Relaxed structures: Sn3Si5

In strained Sn3Si5, one Si atom in 20 (site 4 of 5) was replaced by P, As or Sb. All runs used one cell of 32 atoms, in which the atoms and the lattice normal to the strained plane relaxed.

Sn3Si5 (R3m), under +1.6% of biaxial strain in the (0001) plane, relaxed in LDA (VASP):
{"group": "R3m", "cell": {"a": 4.182, "c": 40.002}, "sites": [["Si", "3a", 0, 0, 0.3111], ["Si", "3a", 0, 0, 0.3696], ["Si", "3a", 0, 0, 0.6282], ["Si", "3a", 0, 0, 0.8166], ["Si", "3a", 0, 0, 0.8748], ["Sn", "3a", 0, 0, 0.0581], ["Sn", "3a", 0, 0, 0.128], ["Sn", "3a", 0, 0, 0.5635]]}

P substituting for Si (site 4 of 5) in Sn3Si5 (R3m), under +1.6% of biaxial strain in the (0001) plane, 1 in 20, relaxed in LDA (VASP):
{"group": "R3m", "cell": {"a": 8.364, "c": 39.763}, "sites": [["P", "3a", 0, 0, 0.3095], ["Si", "3a", 0, 0, 0.3672], ["Si", "3a", 0, 0, 0.6289], ["Si", "3a", 0, 0, 0.816], ["Si", "3a", 0, 0, 0.8749], ["Si", "9b", 0.0055, 0.5028, 0.6287], ["Si", "9b", 0.1668, 0.3336, 0.15], ["Si", "9b", 0.167, 0.3339, 0.2086], ["Si", "9b", 0.1671, 0.3343, 0.7033], ["Si", "9b", 0.1674, 0.3349, 0.6448], ["Sn", "3a", 0, 0, 0.0585], ["Sn", "3a", 0, 0, 0.1285], ["Sn", "3a", 0, 0, 0.564], ["Sn", "9b", 0.0016, 0.5008, 0.0573], ["Sn", "9b", 0.0018, 0.5009, 0.1278], ["Sn", "9b", 0.1669, 0.3339, 0.8971]]}

As substituting for Si (site 4 of 5) in Sn3Si5 (R3m), under +1.6% of biaxial strain in the (0001) plane, 1 in 20, relaxed in LDA (VASP):
{"group": "R3m", "cell": {"a": 8.364, "c": 39.904}, "sites": [["As", "3a", 0, 0, 0.3089], ["Si", "3a", 0, 0, 0.369], ["Si", "3a", 0, 0, 0.6289], ["Si", "3a", 0, 0, 0.8155], ["Si", "3a", 0, 0, 0.874], ["Si", "9b", 0.0161, 0.5081, 0.628], ["Si", "9b", 0.1668, 0.3335, 0.1502], ["Si", "9b", 0.167, 0.3339, 0.2087], ["Si", "9b", 0.1673, 0.3346, 0.7033], ["Si", "9b", 0.1678, 0.3355, 0.6449], ["Sn", "3a", 0, 0, 0.0587], ["Sn", "3a", 0, 0, 0.1286], ["Sn", "3a", 0, 0, 0.5641], ["Sn", "9b", 0.0004, 0.5002, 0.0577], ["Sn", "9b", 0.0017, 0.5009, 0.5634], ["Sn", "9b", 0.0019, 0.5009, 0.1279]]}

Sb substituting for Si (site 4 of 5) in Sn3Si5 (R3m), under +1.6% of biaxial strain in the (0001) plane, 1 in 20, relaxed in LDA (VASP):
{"group": "R3m", "cell": {"a": 8.364, "c": 40.111}, "sites": [["Sb", "3a", 0, 0, 0.3082], ["Si", "3a", 0, 0, 0.3723], ["Si", "3a", 0, 0, 0.629], ["Si", "3a", 0, 0, 0.8153], ["Si", "3a", 0, 0, 0.873], ["Si", "9b", 0.0317, 0.5159, 0.6268], ["Si", "9b", 0.1667, 0.3334, 0.1505], ["Si", "9b", 0.167, 0.3341, 0.6449], ["Si", "9b", 0.1672, 0.3343, 0.2088], ["Si", "9b", 0.1676, 0.3352, 0.7032], ["Sn", "3a", 0, 0, 0.0589], ["Sn", "3a", 0, 0, 0.1287], ["Sn", "3a", 0, 0, 0.5644], ["Sn", "9b", 0.0014, 0.5007, 0.1282], ["Sn", "9b", 0.0041, 0.5021, 0.5627], ["Sn", "9b", 0.1681, 0.3363, 0.3918]]}
